Relaxed structures: Sc2TaNbO8

One point defect at a time was put into Sc2TaNbO8: O vacancy (site 2 of 4); Sc vacancy (site 1 of 2). The perfect cell has 24 atoms. Its lattice was held, and the atoms relaxed.

Sc2TaNbO8 (C2), relaxed in HSE06:
{"group": "C2", "cell": {"a": 6.768, "b": 10.598, "c": 4.923, "beta": 131.88}, "sites": [["Nb", "2b", 0, 0.1078, 0.5], ["O", "4c", 0.176, 0.7881, 0.9208], ["O", "4c", 0.1764, 0.2108, 0.4196], ["O", "4c", 0.244, 0.0338, 0.9801], ["O", "4c", 0.2451, 0.466, 0.5123], ["Sc", "2a", 0, 0.367, 0], ["Sc", "2b", 0, 0.6317, 0.5], ["Ta", "2a", 0, 0.8961, 0]]}

Sc2TaNbO8 (C2), relaxed in PBEsol:
{"group": "C2", "cell": {"a": 6.761, "b": 10.511, "c": 4.924, "beta": 132.04}, "sites": [["Nb", "2b", 0, 0.1092, 0.5], ["O", "4c", 0.1774, 0.7853, 0.9223], ["O", "4c", 0.1776, 0.2136, 0.4186], ["O", "4c", 0.2442, 0.4675, 0.5136], ["O", "4c", 0.2466, 0.0321, 0.9799], ["Sc", "2a", 0, 0.368, 0], ["Sc", "2b", 0, 0.6311, 0.5], ["Ta", "2a", 0, 0.8948, 0]]}

Sc2TaNbO8 (C2), relaxed in r2SCAN+D3(BJ)-ATM:
{"group": "C2", "cell": {"a": 6.795, "b": 10.537, "c": 4.934, "beta": 132.23}, "sites": [["Nb", "2b", 0, 0.1108, 0.5], ["O", "4c", 0.179, 0.7858, 0.9253], ["O", "4c", 0.1792, 0.2131, 0.4201], ["O", "4c", 0.2439, 0.4669, 0.5164], ["O", "4c", 0.2466, 0.0326, 0.977], ["Sc", "2a", 0, 0.3688, 0], ["Sc", "2b", 0, 0.6301, 0.5], ["Ta", "2a", 0, 0.8935, 0]]}

A neutral O vacancy (site 2 of 4) in Sc2TaNbO8 (C2), 24-atom cell, relaxed in HSE06:
23
Lattice="0.1466 -5.299 3.6638 0.1466 5.299 3.6638 -6.7674 0 0.0907" pbc="T T T"
O -0.087 2.237 1.643
Nb -1.598 1.19 1.842
Sc -4.987 1.262 1.775
O -3.441 -0.394 1.896
O -6.602 -0.347 1.854
O -3.094 2.252 2.151
O -6.498 -3.099 2.319
O -1.827 -2.259 3.415
O -4.934 -4.949 3.557
Sc 0.121 -1.452 3.625
O -1.536 0.358 3.56
Ta -3.242 -1.066 3.693
Sc -3.221 3.965 3.652
Ta -6.612 4.157 3.74
O -1.582 -4.936 3.795
O -4.929 0.4 3.804
O -5.083 3.009 3.818
O -4.663 -2.265 3.937
O -1.338 3.057 4.048
O -0.032 -0.509 5.55
O -3.097 -0.242 5.463
Nb -4.746 1.317 5.459
Sc -1.42 1.351 5.517

A neutral O vacancy (site 2 of 4) in Sc2TaNbO8 (C2), 24-atom cell, relaxed in PBEsol:
23
Lattice="0.1393 -5.2557 3.6554 0.1393 5.2557 3.6554 -6.7607 0 0.1036" pbc="T T T"
Sc -4.986 1.247 1.745
O -0.064 2.27 1.714
O -6.599 -0.332 1.838
Nb -1.594 1.2 1.822
O -3.441 -0.383 1.89
O -3.109 2.248 2.175
O -6.496 -3.074 2.356
O -4.936 -4.927 3.539
O -1.812 -2.275 3.458
O -1.529 0.344 3.54
Sc 0.124 -1.407 3.6
Ta -3.237 -1.069 3.681
Sc -3.227 3.92 3.66
Ta -6.615 4.106 3.718
O -1.589 -4.912 3.773
O -4.973 0.374 3.78
O -4.666 -2.271 3.949
O -5.075 2.957 3.899
O -1.348 3.019 4.072
O -3.116 -0.211 5.442
Nb -4.767 1.315 5.419
O -0.036 -0.466 5.514
Sc -1.435 1.337 5.496

A neutral O vacancy (site 2 of 4) in Sc2TaNbO8 (C2), 24-atom cell, relaxed in r2SCAN:
23
Lattice="0.1404 -5.2897 3.6617 0.1404 5.2897 3.6617 -6.7992 0 0.1032" pbc="T T T"
O -0.078 2.258 1.657
O -6.627 -0.345 1.848
Nb -1.607 1.208 1.838
Sc -5.014 1.264 1.787
O -3.473 -0.396 1.91
O -3.123 2.26 2.163
O -6.534 -3.084 2.33
O -1.829 -2.269 3.436
O -4.949 -4.945 3.561
Sc 0.125 -1.421 3.622
O -1.531 0.351 3.551
Ta -3.259 -1.084 3.695
Sc -3.245 3.961 3.661
Ta -6.65 4.128 3.746
O -1.614 -4.932 3.796
O -4.995 0.381 3.815
O -5.112 2.988 3.823
O -4.691 -2.277 3.937
O -1.354 3.041 4.048
O -3.114 -0.238 5.453
Nb -4.786 1.321 5.465
Sc -1.443 1.347 5.514
O -0.038 -0.488 5.551

A neutral O vacancy (site 2 of 4) in Sc2TaNbO8 (C2), 24-atom cell, relaxed in r2SCAN+D3(BJ)-ATM:
23
Lattice="0.1385 -5.2687 3.6519 0.1385 5.2687 3.6519 -6.7944 0 0.1064" pbc="T T T"
O -0.074 2.26 1.665
O -6.624 -0.341 1.843
Nb -1.606 1.211 1.832
Sc -5.012 1.259 1.786
O -3.471 -0.394 1.907
O -3.125 2.258 2.159
O -6.531 -3.068 2.327
O -1.825 -2.268 3.436
O -1.531 0.347 3.54
O -4.948 -4.931 3.552
Sc 0.126 -1.409 3.61
Ta -3.257 -1.085 3.687
Sc -3.247 3.944 3.654
Ta -6.648 4.107 3.734
O -1.617 -4.914 3.787
O -4.997 0.373 3.808
O -5.109 2.969 3.818
O -4.69 -2.278 3.925
O -1.359 3.025 4.039
O -3.114 -0.232 5.44
O -0.045 -0.478 5.534
Nb -4.783 1.321 5.452
Sc -1.446 1.343 5.499

A neutral Sc vacancy (site 1 of 2) in Sc2TaNbO8 (C2), 24-atom cell, spin-polarized, relaxed in HSE06:
23
Lattice="0.1466 -5.299 3.6638 0.1466 5.299 3.6638 -6.7674 0 0.0907" pbc="T T T"
Sc -4.921 1.295 1.812
O -6.541 -0.411 1.915
O -3.295 -0.201 2.009
Nb -1.768 1.182 2.038
O -3.138 2.315 2.114
O -6.504 -3.109 2.272
O -1.769 -2.24 3.407
O -5.104 -4.838 3.558
Sc 0.147 -1.345 3.664
Ta -3.237 -1.117 3.709
O -4.994 0.306 3.741
O -1.48 0.306 3.678
O -5.459 2.789 3.694
O -1.015 2.789 3.724
Ta 0.147 4.387 3.664
O -1.37 -4.838 3.86
O -4.706 -2.24 4.011
O 0.03 -3.109 5.147
O -3.336 2.315 5.304
O -3.179 -0.201 5.41
Nb -4.706 1.182 5.381
O 0.067 -0.411 5.504
Sc -1.553 1.295 5.607

A neutral Sc vacancy (site 1 of 2) in Sc2TaNbO8 (C2), 24-atom cell, spin-polarized, relaxed in PBEsol:
23
Lattice="0.1393 -5.2557 3.6554 0.1393 5.2557 3.6554 -6.7607 0 0.1036" pbc="T T T"
Sc -4.968 1.325 1.828
O -6.548 -0.374 1.917
O -3.341 -0.189 2.018
Nb -1.675 1.216 1.995
O -3.12 2.315 2.097
O -6.499 -3.049 2.299
O -1.785 -2.26 3.402
O -5.043 -4.861 3.569
O -5.414 2.76 3.607
Sc 0.139 -1.397 3.655
Ta -3.241 -1.106 3.707
O -1.478 0.288 3.654
Ta 0.139 4.293 3.655
O -1.439 -4.861 3.845
O -5.004 0.288 3.76
O -1.068 2.76 3.807
O -4.697 -2.26 4.012
O 0.017 -3.049 5.115
O -3.362 2.315 5.317
O -3.141 -0.189 5.397
Nb -4.807 1.216 5.419
O 0.066 -0.374 5.497
Sc -1.514 1.325 5.587

A neutral Sc vacancy (site 1 of 2) in Sc2TaNbO8 (C2), 24-atom cell, spin-polarized, relaxed in r2SCAN:
23
Lattice="0.1404 -5.2897 3.6617 0.1404 5.2897 3.6617 -6.7992 0 0.1032" pbc="T T T"
Sc -4.959 1.303 1.826
O -6.523 -0.44 1.915
O -3.337 -0.177 2.025
Nb -1.771 1.225 2.043
O -3.165 2.351 2.136
O -6.537 -3.119 2.31
O -1.795 -2.25 3.415
O -5.122 -4.846 3.546
O -5.467 2.778 3.634
Sc 0.14 -1.379 3.662
Ta -3.259 -1.11 3.713
O -1.466 0.302 3.658
Ta 0.14 4.343 3.662
O -5.052 0.302 3.768
O -1.051 2.778 3.793
O -1.396 -4.846 3.881
O -4.723 -2.25 4.011
O 0.019 -3.119 5.116
O -3.353 2.351 5.291
O -3.181 -0.177 5.402
Nb -4.748 1.225 5.384
O 0.005 -0.44 5.512
Sc -1.559 1.303 5.601

A neutral Sc vacancy (site 1 of 2) in Sc2TaNbO8 (C2), 24-atom cell, spin-polarized, relaxed in r2SCAN+D3(BJ)-ATM:
23
Lattice="0.1385 -5.2687 3.6519 0.1385 5.2687 3.6519 -6.7944 0 0.1064" pbc="T T T"
Sc -4.955 1.297 1.822
O -6.522 -0.431 1.916
O -3.336 -0.176 2.018
Nb -1.769 1.226 2.037
O -3.165 2.351 2.134
O -6.537 -3.1 2.303
O -1.795 -2.251 3.412
O -5.116 -4.834 3.54
O -1.47 0.295 3.649
O -5.46 2.762 3.636
Sc 0.138 -1.374 3.652
Ta -3.259 -1.109 3.705
Ta 0.138 4.328 3.652
O -5.047 0.295 3.761
O -1.058 2.762 3.774
O -1.401 -4.834 3.87
O -4.723 -2.251 3.998
O 0.019 -3.1 5.107
O -3.353 2.351 5.276
O -3.181 -0.176 5.392
Nb -4.748 1.226 5.373
O 0.004 -0.431 5.494
Sc -1.562 1.297 5.588
